Relaxed structures: FeCoNi

Films of FeCoNi with (100) faces were cut to different thicknesses. Each has the bulk's composition, and bare surfaces. The in-plane lattice was held at the bulk's, and all atoms relaxed.

The (100) surface of FeCoNi (I4mm), 5.0 Å film, spin-polarized, relaxed in PBE (VASP):
12
Lattice="10.8294 0 0 0 2.49 0 0 0 16.7364" pbc="T T F"
Co 1.927 1.245 6.622
Ni 5.489 1.245 6.571
Fe 8.831 1.245 6.623
Ni 10.808 0 7.45
Fe 3.757 0 7.73
Co 7.092 0 7.832
Co 1.677 1.245 8.904
Fe 9.172 1.245 9.006
Ni 5.393 1.245 9.286
Fe 3.416 0 10.113
Co 7.342 0 10.114
Ni 0.074 0 10.165
